Crystal record: Nb2TiC3 (C2/m)

The starting structure is a calculated one from the Alexandria database (agm005641651).

How was it computed?
The geometry is from r2SCAN (our DFT code, 500 eV cutoff) under symmetry constraints. Single-point runs followed with the hybrid HSE06 (our DFT code). Values from PBEsol (our DFT code) and the machine-learned potential SevenNet-l3i5 follow a separate relaxation.

Computing times, on virtual CPUs of a shared Intel Xeon server
Method | k-points | One run
r2SCAN (our DFT code) | 7×7×6 | 84 s on 1 CPU
r2SCAN (VASP) | 7×7×6 | not given
PBEsol (our DFT code) | 7×7×6 | 67 s on 1 CPU
SCAN+rVV10 (VASP) | 7×7×6 | not given
r2SCAN+D3(BJ) (our DFT code) | 7×7×6 | 84 s on 1 CPU
HSE06 (our DFT code) | 7×7×6 | 1.9 min on 6 CPUs
SevenNet-l3i5 | n/a | under 1 s on 1 CPU
One run is the wall time to compute the 12-atom cell from scratch, at fixed geometry with those k-points, plus any analysis of its bands, orbitals and charges, which differs between methods.

The formation energy's elemental references include diamond-cubic C. HSE06 tends to make a metal's bands too wide and its moments too large, so a GGA is often nearer to measurement. The density of states is a broadened average over interpolated bands, and can be 20% or more from the value at the Fermi level itself.

What does the calculation predict?
Property | r2SCAN | HSE06 | PBEsol | SevenNet-l3i5
Formation energy (eV/atom) | −0.841 | n/a | −0.761 | −0.680
Volume per atom (Å³) | 10.90 | n/a | 10.66 | 11.03
Bulk modulus (GPa) | n/a | n/a | 303 | 280
Density of states within 0.4 eV of E_F (states/eV per atom) | 0.32 | 0.27 | 0.33 | n/a
Shear modulus (GPa) | n/a | n/a | 214 | 175
Debye temperature from elasticity (K) | n/a | n/a | 827 | 753
Highest phonon at Γ (cm⁻¹) | n/a | n/a | 704 | 690

It has no band gap in r2SCAN, and the states at the Fermi level are mainly Nb d and Ti d. It has none in HSE06 either.

What is known of its stability?
At 0 K, PBEsol finds no imaginary vibration at the zone centre.

Where are the atoms?
data_Nb2TiC3
_symmetry_space_group_name_H-M 'C2/m'
_symmetry_Int_Tables_number 12
_cell_length_a 5.431
_cell_length_b 9.407
_cell_length_c 5.429
_cell_angle_alpha 90
_cell_angle_beta 109.46
_cell_angle_gamma 90
loop_
_atom_site_label
_atom_site_fract_x
_atom_site_fract_y
_atom_site_fract_z
C1 0.7448 0 0.2466
C2 0.2506 0.1686 0.2455
Ti1 0 0.3332 0
Nb1 0 0 0
Nb2 0 0.5 0.5
Nb3 0 0.1686 0.5